Relaxed structures: Si3N4

The amount of Nb in Si3N4 was varied, by putting it in place of one Si atom in cells of 56, 28 and 14 atoms. In each cell the atoms and the lattice relaxed.

Si3N4 (P63/m), relaxed in r2SCANh:
{"group": "P6_3/m", "cell": {"a": 7.59, "c": 2.9}, "sites": [["N", "2d", "1/3", "2/3", 0.75], ["N", "6h", 0.0313, 0.7009, 0.25], ["Si", "6h", 0.1754, 0.7694, 0.75]]}

Nb substituting for Si in Si3N4 (P63/m), 4.17% Nb, spin-polarized, relaxed in r2SCAN:
56
Lattice="7.6344 0.0353 0 -3.7866 6.5993 0 0 0 11.7354" pbc="T T T"
N 1.4 6.51 0.468
Si 2.466 1.167 0.72
Si 5.407 1.585 0.678
N 1.019 2.137 0.738
N 3.816 2.248 0.72
Si 3.605 3.967 0.725
N -2.458 4.672 0.701
N 2.542 0.178 2.2
N 6.24 1.852 2.2
Si 0.176 2.576 2.2
N -0.18 4.242 2.2
N 2.874 4.452 2.2
Si -1.67 5.052 2.2
Nb 1.218 5.638 2.2
Si 2.466 1.167 3.681
Si 5.407 1.585 3.723
N 1.019 2.137 3.662
N 3.816 2.248 3.681
Si 3.605 3.967 3.676
N -2.458 4.672 3.7
N 1.4 6.51 3.932
N 2.419 0.222 5.146
Si 0.239 2.686 5.139
N 0.032 4.411 5.143
Si -1.572 5.093 5.146
N 6.274 2.061 5.16
N 2.812 4.423 5.164
Si 1.416 5.448 5.243
Si 2.46 1.174 6.606
Si 5.453 1.547 6.615
N 1.05 2.193 6.602
N 3.853 2.21 6.605
Si 3.652 3.933 6.608
N -2.405 4.64 6.609
N 1.478 6.416 6.659
N 2.419 0.224 8.068
N 6.29 2.015 8.068
Si 0.242 2.689 8.068
N 0.04 4.414 8.068
N 2.837 4.412 8.068
Si -1.561 5.093 8.068
Si 1.44 5.445 8.068
Si 2.46 1.174 9.53
Si 5.453 1.547 9.522
N 1.05 2.193 9.534
N 3.853 2.21 9.531
Si 3.652 3.933 9.528
N -2.405 4.64 9.527
N 1.478 6.416 9.477
Si 1.416 5.448 10.893
N 2.419 0.222 10.99
N 6.274 2.061 10.976
Si 0.239 2.686 10.997
N 0.032 4.411 10.993
N 2.812 4.423 10.972
Si -1.572 5.093 10.991

Nb substituting for Si in Si3N4 (P63/m), 4.17% Nb, spin-polarized, relaxed in PBEsol:
56
Lattice="7.6476 0.0392 0 -3.7898 6.6119 0 0 0 11.75" pbc="T T T"
N 1.394 6.535 0.472
Si 2.486 1.162 0.72
Si 5.422 1.604 0.685
N 1.036 2.135 0.739
N 3.823 2.262 0.726
Si 3.595 3.982 0.73
N -2.469 4.677 0.706
N 2.572 0.167 2.203
N 6.267 1.867 2.203
Si 0.198 2.583 2.203
N -0.163 4.254 2.203
N 2.847 4.481 2.203
Si -1.667 5.052 2.203
Nb 1.2 5.676 2.203
Si 2.486 1.162 3.686
Si 5.422 1.604 3.721
N 1.036 2.135 3.667
N 3.823 2.262 3.681
Si 3.595 3.982 3.676
N -2.469 4.677 3.701
N 1.394 6.535 3.934
Si 0.254 2.691 5.144
N 0.032 4.417 5.147
N 2.43 0.212 5.152
N 6.293 2.074 5.163
N 2.808 4.436 5.17
Si -1.578 5.091 5.151
Si 1.41 5.466 5.249
Si 2.474 1.167 6.614
Si 5.469 1.562 6.621
N 1.064 2.195 6.61
N 3.862 2.216 6.611
Si 3.648 3.94 6.615
N -2.415 4.642 6.617
N 1.478 6.44 6.667
N 2.428 0.214 8.078
N 6.309 2.028 8.078
Si 0.255 2.696 8.078
N 0.042 4.422 8.078
N 2.833 4.422 8.078
Si -1.567 5.092 8.078
Si 1.436 5.465 8.078
Si 2.474 1.167 9.542
Si 5.469 1.562 9.536
N 1.064 2.195 9.546
N 3.862 2.216 9.545
Si 3.648 3.94 9.541
N -2.415 4.642 9.54
N 1.478 6.44 9.489
Si 1.41 5.466 10.907
N 2.43 0.212 11.004
N 6.293 2.074 10.993
Si 0.254 2.691 11.012
N 0.032 4.417 11.009
N 2.808 4.436 10.986
Si -1.578 5.091 11.006

Nb substituting for Si in Si3N4 (P63/m), 4.17% Nb, spin-polarized, relaxed in r2SCAN+rVV10:
56
Lattice="7.6244 0.0365 0 -3.7805 6.5906 0 0 0 11.7256" pbc="T T T"
N 1.397 6.505 0.466
Si 2.466 1.164 0.719
Si 5.402 1.588 0.677
N 1.021 2.133 0.738
N 3.811 2.248 0.721
Si 3.595 3.964 0.725
N -2.457 4.666 0.701
N 2.546 0.175 2.199
N 6.235 1.85 2.199
Si 0.18 2.572 2.199
N -0.179 4.235 2.199
N 2.862 4.449 2.199
Si -1.669 5.043 2.199
Nb 1.209 5.639 2.199
Si 2.466 1.164 3.678
Si 5.402 1.588 3.72
N 1.021 2.133 3.659
N 3.811 2.248 3.676
Si 3.595 3.964 3.672
N -2.457 4.666 3.696
N 1.397 6.505 3.931
N 2.418 0.22 5.142
Si 0.243 2.683 5.135
N 0.032 4.405 5.137
Si -1.571 5.084 5.141
N 6.268 2.062 5.155
N 2.806 4.417 5.16
Si 1.413 5.443 5.239
Si 2.459 1.17 6.601
Si 5.448 1.547 6.609
N 1.052 2.19 6.596
N 3.85 2.208 6.599
Si 3.645 3.928 6.602
N -2.403 4.632 6.603
N 1.477 6.41 6.654
N 2.418 0.221 8.061
N 6.284 2.015 8.061
Si 0.245 2.686 8.061
N 0.041 4.408 8.061
N 2.831 4.405 8.061
Si -1.56 5.084 8.061
Si 1.438 5.44 8.061
Si 2.459 1.17 9.522
Si 5.448 1.547 9.514
N 1.052 2.19 9.526
N 3.85 2.208 9.523
Si 3.645 3.928 9.521
N -2.403 4.632 9.519
N 1.477 6.41 9.469
Si 1.413 5.443 10.884
N 2.418 0.22 10.981
N 6.268 2.062 10.967
Si 0.243 2.683 10.988
N 0.032 4.405 10.985
N 2.806 4.417 10.962
Si -1.571 5.084 10.982

Nb substituting for Si in Si3N4 (P63/m), 4.17% Nb, spin-polarized, relaxed in r2SCANh:
56
Lattice="7.6184 0.0348 0 -3.779 6.5857 0 0 0 11.7124" pbc="T T T"
N 1.396 6.496 0.468
Si 2.46 1.164 0.718
Si 5.396 1.583 0.675
N 1.016 2.131 0.737
N 3.807 2.244 0.718
Si 3.597 3.958 0.724
N -2.452 4.662 0.7
N 2.538 0.177 2.196
N 6.225 1.847 2.196
Si 0.174 2.57 2.196
N -0.18 4.232 2.196
N 2.867 4.442 2.196
Si -1.667 5.041 2.196
Nb 1.215 5.626 2.196
Si 2.46 1.164 3.674
Si 5.396 1.583 3.717
N 1.016 2.131 3.655
N 3.807 2.244 3.674
Si 3.597 3.958 3.668
N -2.452 4.662 3.693
N 1.396 6.496 3.924
N 2.414 0.221 5.136
Si 0.239 2.681 5.129
N 0.032 4.402 5.133
Si -1.568 5.082 5.135
N 6.26 2.057 5.15
N 2.806 4.413 5.154
Si 1.413 5.437 5.232
Si 2.454 1.171 6.593
Si 5.441 1.543 6.602
N 1.048 2.189 6.589
N 3.845 2.206 6.592
Si 3.644 3.924 6.595
N -2.4 4.63 6.596
N 1.475 6.403 6.646
N 2.414 0.223 8.052
N 6.276 2.011 8.052
Si 0.242 2.684 8.052
N 0.04 4.405 8.052
N 2.831 4.403 8.052
Si -1.558 5.083 8.052
Si 1.437 5.434 8.052
Si 2.454 1.171 9.511
Si 5.441 1.543 9.503
N 1.048 2.189 9.515
N 3.845 2.206 9.512
Si 3.644 3.924 9.51
N -2.4 4.63 9.508
N 1.475 6.403 9.458
Si 1.413 5.437 10.872
N 2.414 0.221 10.968
N 6.26 2.057 10.954
Si 0.239 2.681 10.975
N 0.032 4.402 10.971
N 2.806 4.413 10.95
Si -1.568 5.082 10.969

Nb substituting for Si in Si3N4 (P63/m), 4.17% Nb, spin-polarized, relaxed in HSE06:
56
Lattice="7.6259 0.0354 0 -3.7823 6.5928 0 0 0 11.7227" pbc="T T T"
N 1.395 6.505 0.474
Si 2.466 1.163 0.719
Si 5.402 1.588 0.676
N 1.019 2.131 0.738
N 3.811 2.247 0.719
Si 3.598 3.964 0.726
N -2.456 4.665 0.701
N 2.546 0.174 2.198
N 6.232 1.851 2.198
Si 0.177 2.572 2.198
N -0.175 4.238 2.198
N 2.864 4.451 2.198
Si -1.666 5.042 2.198
Nb 1.213 5.634 2.198
Si 2.466 1.163 3.677
Si 5.402 1.588 3.72
N 1.019 2.131 3.658
N 3.811 2.247 3.677
Si 3.598 3.964 3.67
N -2.456 4.665 3.695
N 1.395 6.505 3.922
N 2.416 0.219 5.141
Si 0.243 2.684 5.133
N 0.032 4.406 5.138
Si -1.57 5.084 5.14
N 6.269 2.061 5.155
N 2.807 4.42 5.158
Si 1.412 5.446 5.236
Si 2.459 1.17 6.599
Si 5.448 1.549 6.608
N 1.051 2.19 6.595
N 3.849 2.209 6.598
Si 3.645 3.929 6.6
N -2.404 4.634 6.602
N 1.476 6.413 6.652
N 2.417 0.221 8.059
N 6.284 2.015 8.059
Si 0.245 2.688 8.059
N 0.04 4.41 8.059
N 2.832 4.409 8.059
Si -1.56 5.086 8.059
Si 1.437 5.443 8.059
Si 2.459 1.17 9.52
Si 5.448 1.549 9.511
N 1.051 2.19 9.524
N 3.849 2.209 9.521
Si 3.645 3.929 9.518
N -2.404 4.634 9.517
N 1.476 6.413 9.467
Si 1.412 5.446 10.882
N 2.416 0.219 10.978
N 6.269 2.061 10.964
Si 0.243 2.684 10.985
N 0.032 4.406 10.981
N 2.807 4.42 10.961
Si -1.57 5.084 10.979

Nb substituting for Si in Si3N4 (P63/m), 8.33% Nb, spin-polarized, relaxed in r2SCAN:
28
Lattice="0 0 5.9209 7.6755 0.0761 0 -3.7713 6.6179 0" pbc="T T T"
N 1.505 6.55 0.554
Si 2.506 1.194 0.733
Si 5.479 1.621 0.704
N 1.051 2.166 0.747
N 3.876 2.264 0.731
Si 3.679 3.99 0.737
N -2.442 4.706 0.71
N 2.557 0.201 2.22
N 6.307 1.92 2.22
Si 0.199 2.601 2.22
N -0.172 4.264 2.22
N 2.95 4.455 2.22
Si -1.653 5.09 2.22
Nb 1.28 5.613 2.22
Si 2.506 1.194 3.708
Si 5.479 1.621 3.737
N 1.051 2.166 3.694
N 3.876 2.264 3.71
Si 3.679 3.99 3.704
N -2.442 4.706 3.73
N 1.505 6.55 3.886
N 2.457 0.245 5.181
N 6.325 2.156 5.181
Si 0.265 2.706 5.181
N 0.069 4.446 5.181
N 2.848 4.431 5.181
Si -1.552 5.132 5.181
Si 1.47 5.474 5.181

Nb substituting for Si in Si3N4 (P63/m), 8.33% Nb, spin-polarized, relaxed in PBEsol:
28
Lattice="0 0 5.925 7.678 0.0858 0 -3.7644 6.6284 0" pbc="T T T"
N 1.508 6.576 0.556
Si 2.526 1.188 0.733
Si 5.49 1.643 0.707
N 1.069 2.162 0.747
N 3.881 2.279 0.735
Si 3.664 4.006 0.742
N -2.451 4.713 0.714
N 2.589 0.188 2.222
N 6.327 1.938 2.222
Si 0.223 2.606 2.222
N -0.153 4.272 2.222
N 2.913 4.479 2.222
Si -1.647 5.087 2.222
Nb 1.256 5.658 2.222
Si 2.526 1.188 3.711
Si 5.49 1.643 3.736
N 1.069 2.162 3.697
N 3.881 2.279 3.708
Si 3.664 4.006 3.702
N -2.451 4.713 3.73
N 1.508 6.576 3.888
N 2.469 0.236 5.184
N 6.338 2.177 5.184
Si 0.285 2.71 5.184
N 2.84 4.441 5.184
N 0.071 4.451 5.184
Si -1.555 5.129 5.184
Si 1.464 5.491 5.184

Nb substituting for Si in Si3N4 (P63/m), 8.33% Nb, spin-polarized, relaxed in r2SCAN+rVV10:
28
Lattice="0 0 5.9159 7.6628 0.0807 0 -3.7611 6.6068 0" pbc="T T T"
N 1.508 6.544 0.552
Si 2.508 1.192 0.732
Si 5.475 1.624 0.703
N 1.055 2.161 0.746
N 3.872 2.265 0.732
Si 3.669 3.988 0.737
N -2.441 4.701 0.71
N 2.564 0.198 2.218
N 6.302 1.919 2.218
Si 0.205 2.596 2.218
N -0.17 4.255 2.218
N 2.936 4.451 2.218
Si -1.651 5.08 2.218
Nb 1.269 5.617 2.218
Si 2.508 1.192 3.705
Si 5.475 1.624 3.734
N 1.055 2.161 3.691
N 3.872 2.265 3.705
Si 3.669 3.988 3.699
N -2.441 4.701 3.727
N 1.508 6.544 3.885
N 2.458 0.244 5.176
N 6.318 2.16 5.176
Si 0.271 2.702 5.176
N 0.07 4.439 5.176
N 2.841 4.423 5.176
Si -1.55 5.123 5.176
Si 1.468 5.468 5.176

Nb substituting for Si in Si3N4 (P63/m), 8.33% Nb, spin-polarized, relaxed in r2SCANh:
28
Lattice="0 0 5.9092 7.6594 0.0753 0 -3.7641 6.6044 0" pbc="T T T"
N 1.501 6.537 0.554
Si 2.5 1.191 0.731
Si 5.467 1.618 0.701
N 1.049 2.161 0.745
N 3.867 2.259 0.729
Si 3.671 3.981 0.735
N -2.437 4.696 0.709
N 2.552 0.2 2.216
N 6.292 1.916 2.216
Si 0.197 2.595 2.216
N -0.172 4.254 2.216
N 2.945 4.444 2.216
Si -1.65 5.078 2.216
Nb 1.277 5.6 2.216
Si 2.5 1.191 3.701
Si 5.467 1.618 3.73
N 1.049 2.161 3.686
N 3.867 2.259 3.703
Si 3.671 3.981 3.697
N -2.437 4.696 3.723
N 1.501 6.537 3.878
N 2.451 0.245 5.171
N 6.311 2.152 5.171
Si 0.265 2.701 5.171
N 0.07 4.437 5.171
N 2.842 4.422 5.171
Si -1.549 5.121 5.171
Si 1.467 5.465 5.171

Nb substituting for Si in Si3N4 (P63/m), 8.33% Nb, spin-polarized, relaxed in HSE06:
28
Lattice="0 0 5.9135 7.6649 0.0754 0 -3.7668 6.6119 0" pbc="T T T"
N 1.499 6.546 0.559
Si 2.504 1.189 0.732
Si 5.471 1.623 0.702
N 1.051 2.16 0.746
N 3.869 2.263 0.73
Si 3.67 3.986 0.736
N -2.439 4.699 0.71
N 2.557 0.197 2.218
N 6.297 1.921 2.218
Si 0.2 2.599 2.218
N -0.165 4.261 2.218
N 2.94 4.453 2.218
Si -1.649 5.08 2.218
Nb 1.277 5.609 2.218
Si 2.504 1.189 3.703
Si 5.471 1.623 3.733
N 1.051 2.16 3.689
N 3.869 2.263 3.705
Si 3.67 3.986 3.699
N -2.439 4.699 3.725
N 1.499 6.546 3.876
N 2.453 0.241 5.174
N 6.317 2.156 5.174
Si 0.269 2.704 5.174
N 0.07 4.441 5.174
N 2.842 4.43 5.174
Si -1.55 5.122 5.174
Si 1.465 5.475 5.174

Nb substituting for Si in Si3N4 (P63/m), 16.7% Nb, spin-polarized, relaxed in r2SCAN:
14
Lattice="0 0 2.9206 7.7931 0.0494 0 -3.8544 6.9001 0" pbc="T T T"
N 5.423 0.075 0.73
Si 2.489 1.238 0.73
Si 5.531 1.742 0.73
N 1.031 2.278 0.73
N 3.89 2.304 0.73
Si 3.812 4.032 0.73
N -2.49 4.896 0.73
N 2.462 0.224 2.19
N 6.35 2.232 2.19
Si 0.171 2.788 2.19
N -0.132 4.513 2.19
N 3.053 4.468 2.19
Si -1.655 5.35 2.19
Nb 1.489 5.606 2.19

Nb substituting for Si in Si3N4 (P63/m), 16.7% Nb, spin-polarized, relaxed in PBEsol:
14
Lattice="0 0 2.923 7.7956 0.0557 0 -3.8501 6.9096 0" pbc="T T T"
N 5.425 0.082 0.731
Si 2.498 1.233 0.731
Si 5.54 1.758 0.731
N 1.042 2.277 0.731
N 3.891 2.309 0.731
Si 3.802 4.041 0.731
N -2.497 4.899 0.731
N 2.471 0.216 2.192
N 6.361 2.25 2.192
Si 0.188 2.797 2.192
N -0.122 4.524 2.192
N 3.036 4.479 2.192
Si -1.653 5.351 2.192
Nb 1.486 5.63 2.192

Nb substituting for Si in Si3N4 (P63/m), 16.7% Nb, spin-polarized, relaxed in r2SCAN+rVV10:
14
Lattice="0 0 2.9179 7.7761 0.0538 0 -3.842 6.893 0" pbc="T T T"
N 5.418 0.082 0.729
Si 2.487 1.235 0.729
Si 5.525 1.748 0.729
N 1.033 2.276 0.729
N 3.883 2.302 0.729
Si 3.801 4.029 0.729
N -2.488 4.892 0.729
N 2.461 0.222 2.188
N 6.339 2.24 2.188
Si 0.177 2.788 2.188
N -0.13 4.511 2.188
N 3.041 4.46 2.188
Si -1.652 5.344 2.188
Nb 1.486 5.608 2.188

Nb substituting for Si in Si3N4 (P63/m), 16.7% Nb, spin-polarized, relaxed in r2SCANh:
14
Lattice="0 0 2.9139 7.7769 0.0479 0 -3.8476 6.8864 0" pbc="T T T"
N 5.412 0.074 0.728
Si 2.483 1.234 0.728
Si 5.519 1.738 0.728
N 1.028 2.273 0.728
N 3.881 2.298 0.728
Si 3.804 4.023 0.728
N -2.485 4.884 0.728
N 2.456 0.223 2.185
N 6.336 2.228 2.185
Si 0.17 2.782 2.185
N -0.13 4.505 2.185
N 3.045 4.458 2.185
Si -1.651 5.338 2.185
Nb 1.486 5.595 2.185

Nb substituting for Si in Si3N4 (P63/m), 16.7% Nb, spin-polarized, relaxed in HSE06:
14
Lattice="0 0 2.9152 7.7822 0.0471 0 -3.851 6.8903 0" pbc="T T T"
N 5.414 0.071 0.729
Si 2.484 1.232 0.729
Si 5.523 1.739 0.729
N 1.029 2.272 0.729
N 3.882 2.299 0.729
Si 3.803 4.025 0.729
N -2.487 4.883 0.729
N 2.456 0.22 2.186
N 6.341 2.229 2.186
Si 0.172 2.784 2.186
N -0.125 4.51 2.186
N 3.041 4.466 2.186
Si -1.652 5.337 2.186
Nb 1.486 5.602 2.186
